Relaxed structures: Ta2RuNiSi2

One point defect at a time was put into Ta2RuNiSi2: Si vacancy (4-fold site); Ta vacancy (next to 1 Ni and 3 Ru). The perfect cell has 24 atoms. Its lattice was held, and the atoms relaxed.

Ta2RuNiSi2 (R3m), relaxed in PBEsol:
{"group": "R3m", "cell": {"a": 4.062, "c": 19.874}, "sites": [["Ni", "3a", 0, 0, 0.4989], ["Ru", "3a", 0, 0, 0.0011], ["Si", "3a", 0, 0, 0.3762], ["Si", "3a", 0, 0, 0.8743], ["Ta", "3a", 0, 0, 0.1269], ["Ta", "3a", 0, 0, 0.6225]]}

Ta2RuNiSi2 (R3m), relaxed in r2SCAN+rVV10:
{"group": "R3m", "cell": {"a": 4.068, "c": 19.91}, "sites": [["Ni", "3a", 0, 0, 0.5011], ["Ru", "3a", 0, 0, 0.9989], ["Si", "3a", 0, 0, 0.1257], ["Si", "3a", 0, 0, 0.6237], ["Ta", "3a", 0, 0, 0.3774], ["Ta", "3a", 0, 0, 0.8732]]}

A neutral Si vacancy (4-fold site) in Ta2RuNiSi2 (R3m), 24-atom cell, relaxed in r2SCAN:
{"group": "R3m", "cell": {"a": 8.155, "c": 19.95}, "sites": [["Ni", "3a", 0, 0, 0.0059], ["Ni", "9b", 0.0006, 0.5003, 0.9978], ["Ru", "3a", 0, 0, 0.4989], ["Ru", "9b", 0.0055, 0.5028, 0.501], ["Si", "3a", 0, 0, 0.3706], ["Si", "9b", 0.0013, 0.5006, 0.3742], ["Si", "9b", 0.1684, 0.3368, 0.2106], ["Ta", "3a", 0, 0, 0.1292], ["Ta", "3a", 0, 0, 0.6262], ["Ta", "9b", 0.0052, 0.5026, 0.1204], ["Ta", "9b", 0.0067, 0.5033, 0.6269]]}

A neutral Si vacancy (4-fold site) in Ta2RuNiSi2 (R3m), 24-atom cell, relaxed in PBEsol:
{"group": "R3m", "cell": {"a": 8.123, "c": 19.874}, "sites": [["Ni", "3a", 0, 0, 0.5051], ["Ni", "9b", 0.0003, 0.5002, 0.4979], ["Ru", "3a", 0, 0, 0.999], ["Ru", "9b", 0.0047, 0.5024, 0.001], ["Si", "3a", 0, 0, 0.8707], ["Si", "9b", 0.0015, 0.5008, 0.8742], ["Si", "9b", 0.1682, 0.3363, 0.7105], ["Ta", "3a", 0, 0, 0.1264], ["Ta", "3a", 0, 0, 0.6283], ["Ta", "9b", 0.0046, 0.5023, 0.6207], ["Ta", "9b", 0.006, 0.503, 0.1271]]}

A neutral Si vacancy (4-fold site) in Ta2RuNiSi2 (R3m), 24-atom cell, relaxed in r2SCAN+rVV10:
{"group": "R3m", "cell": {"a": 8.136, "c": 19.91}, "sites": [["Ni", "3a", 0, 0, 0.506], ["Ni", "9b", 0.0006, 0.5003, 0.4977], ["Ru", "3a", 0, 0, 0.999], ["Ru", "9b", 0.0062, 0.5031, 0.001], ["Si", "3a", 0, 0, 0.8705], ["Si", "9b", 0.0013, 0.5006, 0.8742], ["Si", "9b", 0.1684, 0.3367, 0.7106], ["Ta", "3a", 0, 0, 0.1263], ["Ta", "3a", 0, 0, 0.6292], ["Ta", "9b", 0.0052, 0.5026, 0.6204], ["Ta", "9b", 0.0071, 0.5035, 0.127]]}

A neutral Ta vacancy (next to 1 Ni and 3 Ru) in Ta2RuNiSi2 (R3m), 24-atom cell, spin-polarized, relaxed in r2SCAN:
{"group": "R3m", "cell": {"a": 8.155, "c": 19.95}, "sites": [["Ni", "3a", 0, 0, 0.996], ["Ni", "9b", 0.0009, 0.5004, 0.9997], ["Ru", "3a", 0, 0, 0.4993], ["Ru", "9b", 0.1735, 0.347, 0.8343], ["Si", "3a", 0, 0, 0.3747], ["Si", "3a", 0, 0, 0.8734], ["Si", "9b", 0.167, 0.334, 0.7067], ["Si", "9b", 0.1705, 0.341, 0.2119], ["Ta", "3a", 0, 0, 0.6279], ["Ta", "9b", 0.1671, 0.3342, 0.4559], ["Ta", "9b", 0.1677, 0.3355, 0.9601]]}

A neutral Ta vacancy (next to 1 Ni and 3 Ru) in Ta2RuNiSi2 (R3m), 24-atom cell, spin-polarized, relaxed in PBEsol:
{"group": "R3m", "cell": {"a": 8.123, "c": 19.874}, "sites": [["Ni", "3a", 0, 0, 0.995], ["Ni", "9b", 0.001, 0.5005, 0.9999], ["Ru", "3a", 0, 0, 0.4996], ["Ru", "9b", 0.1745, 0.349, 0.834], ["Si", "3a", 0, 0, 0.3749], ["Si", "3a", 0, 0, 0.8734], ["Si", "9b", 0.1679, 0.3358, 0.7066], ["Si", "9b", 0.1704, 0.3409, 0.2122], ["Ta", "3a", 0, 0, 0.6284], ["Ta", "9b", 0.1676, 0.3351, 0.456], ["Ta", "9b", 0.1678, 0.3357, 0.9601]]}

A neutral Ta vacancy (next to 1 Ni and 3 Ru) in Ta2RuNiSi2 (R3m), 24-atom cell, spin-polarized, relaxed in r2SCAN+rVV10:
{"group": "R3m", "cell": {"a": 8.136, "c": 19.91}, "sites": [["Ni", "3a", 0, 0, 0.996], ["Ni", "9b", 0.001, 0.5005, 0.9998], ["Ru", "3a", 0, 0, 0.4993], ["Ru", "9b", 0.1739, 0.3479, 0.8342], ["Si", "3a", 0, 0, 0.3747], ["Si", "3a", 0, 0, 0.8735], ["Si", "9b", 0.1673, 0.3347, 0.7067], ["Si", "9b", 0.1704, 0.3409, 0.212], ["Ta", "3a", 0, 0, 0.6281], ["Ta", "9b", 0.1672, 0.3344, 0.4558], ["Ta", "9b", 0.1678, 0.3356, 0.9602]]}
